Relaxed structures: AlSCl

A uniaxial stress strained AlSCl along [11-20]. Positive strain is tensile. Indices refer to the conventional cell of the ordered crystal (R3m). The atoms and the rest of the lattice relaxed, so that the only stress is the imposed one.

AlSCl (R3m), relaxed in HSE06+D3 (VASP):
{"group": "R3m", "cell": {"a": 3.625, "c": 18.854}, "sites": [["Al", "3a", 0, 0, 0.0015], ["Cl", "3a", 0, 0, 0.8914], ["S", "3a", 0, 0, 0.3854]]}

AlSCl (R3m), relaxed in rev-vdW-DF2 (VASP):
{"group": "R3m", "cell": {"a": 3.63, "c": 18.232}, "sites": [["Al", "3a", 0, 0, 0.9978], ["Cl", "3a", 0, 0, 0.1128], ["S", "3a", 0, 0, 0.6111]]}

AlSCl (R3m), relaxed in r2SCAN+rVV10 (VASP):
{"group": "R3m", "cell": {"a": 3.616, "c": 18.242}, "sites": [["Al", "3a", 0, 0, 0.9978], ["Cl", "3a", 0, 0, 0.1118], ["S", "3a", 0, 0, 0.6121]]}

AlSCl (R3m), -0.8% uniaxial strain along [11-20], relaxed in HSE06+D3 (VASP):
{"group": "Cm", "cell": {"a": 6.294, "b": 3.596, "c": 6.643, "beta": 108.7}, "sites": [["Al", "2a", 0.4988, 0.5, 0.9958], ["Cl", "2a", 0.108, 0, 0.3257], ["S", "2a", 0.1149, 0.5, 0.8436]]}

AlSCl (R3m), -0.8% uniaxial strain along [11-20], relaxed in rev-vdW-DF2 (VASP):
{"group": "Cm", "cell": {"a": 6.302, "b": 3.601, "c": 6.449, "beta": 109.34}, "sites": [["Al", "2a", 0.4982, 0.5, 0.9939], ["Cl", "2a", 0.1123, 0, 0.3382], ["S", "2a", 0.1113, 0.5, 0.833]]}

AlSCl (R3m), -0.8% uniaxial strain along [11-20], relaxed in r2SCAN+D3(BJ) (VASP):
{"group": "Cm", "cell": {"a": 6.273, "b": 3.584, "c": 6.456, "beta": 109.22}, "sites": [["Al", "2a", 0.0019, 0, 0.0062], ["Cl", "2a", 0.3889, 0.5, 0.6654], ["S", "2a", 0.3875, 0, 0.1633]]}

AlSCl (R3m), +0.8% uniaxial strain along [11-20], relaxed in HSE06+D3 (VASP):
{"group": "Cm", "cell": {"a": 6.265, "b": 3.654, "c": 6.605, "beta": 108.11}, "sites": [["Al", "2a", 0.0019, 0, 0.005], ["Cl", "2a", 0.3909, 0.5, 0.6742], ["S", "2a", 0.3855, 0, 0.1557]]}

AlSCl (R3m), +0.8% uniaxial strain along [11-20], relaxed in rev-vdW-DF2 (VASP):
{"group": "Cm", "cell": {"a": 6.272, "b": 3.659, "c": 6.408, "beta": 108.71}, "sites": [["Al", "2a", 0.0025, 0, 0.0069], ["Cl", "2a", 0.3866, 0.5, 0.6616], ["S", "2a", 0.3891, 0, 0.1664]]}

AlSCl (R3m), +0.8% uniaxial strain along [11-20], relaxed in r2SCAN+D3(BJ) (VASP):
{"group": "Cm", "cell": {"a": 6.243, "b": 3.642, "c": 6.415, "beta": 108.6}, "sites": [["Al", "2a", 0.0026, 0, 0.007], ["Cl", "2a", 0.3877, 0.5, 0.6652], ["S", "2a", 0.388, 0, 0.1627]]}

AlSCl (R3m), +1.6% uniaxial strain along [11-20], relaxed in HSE06+D3 (VASP):
{"group": "Cm", "cell": {"a": 6.249, "b": 3.683, "c": 6.584, "beta": 107.79}, "sites": [["Al", "2a", 0.4978, 0.5, 0.9947], ["Cl", "2a", 0.1097, 0, 0.3258], ["S", "2a", 0.1142, 0.5, 0.8446]]}

AlSCl (R3m), +1.6% uniaxial strain along [11-20], relaxed in rev-vdW-DF2 (VASP):
{"group": "Cm", "cell": {"a": 6.257, "b": 3.688, "c": 6.387, "beta": 108.37}, "sites": [["Al", "2a", 0.497, 0.5, 0.9927], ["Cl", "2a", 0.114, 0, 0.3384], ["S", "2a", 0.1106, 0.5, 0.8339]]}

AlSCl (R3m), +1.6% uniaxial strain along [11-20], relaxed in r2SCAN+D3(BJ) (VASP):
{"group": "Cm", "cell": {"a": 6.228, "b": 3.671, "c": 6.395, "beta": 108.29}, "sites": [["Al", "2a", 0.003, 0, 0.0074], ["Cl", "2a", 0.3871, 0.5, 0.6651], ["S", "2a", 0.3882, 0, 0.1624]]}

AlSCl (R3m), +1.6% uniaxial strain along [11-20], relaxed in r2SCAN+rVV10 (VASP):
{"group": "Cm", "cell": {"a": 6.232, "b": 3.674, "c": 6.387, "beta": 108.29}, "sites": [["Al", "2a", 0.0029, 0, 0.0075], ["Cl", "2a", 0.3871, 0.5, 0.6643], ["S", "2a", 0.3883, 0, 0.1631]]}

AlSCl (R3m), +1.6% uniaxial strain along [11-20], other dimensions held, relaxed in HSE06+D3 (VASP):
{"group": "Cm", "cell": {"a": 6.279, "b": 3.683, "c": 6.624, "beta": 108.42}, "sites": [["Al", "2a", 0.0026, 0, 0.0054], ["Cl", "2a", 0.3888, 0.5, 0.675], ["S", "2a", 0.387, 0, 0.1544]]}

AlSCl (R3m), +1.6% uniaxial strain along [11-20], other dimensions held, relaxed in rev-vdW-DF2 (VASP):
{"group": "Cm", "cell": {"a": 6.287, "b": 3.688, "c": 6.429, "beta": 109.03}, "sites": [["Al", "2a", 0.0029, 0, 0.0074], ["Cl", "2a", 0.3851, 0.5, 0.6624], ["S", "2a", 0.3903, 0, 0.1651]]}

AlSCl (R3m), +1.6% uniaxial strain along [11-20], other dimensions held, relaxed in r2SCAN+D3(BJ) (VASP):
{"group": "Cm", "cell": {"a": 6.258, "b": 3.671, "c": 6.436, "beta": 108.91}, "sites": [["Al", "2a", 0.0032, 0, 0.0075], ["Cl", "2a", 0.3859, 0.5, 0.666], ["S", "2a", 0.3892, 0, 0.1614]]}
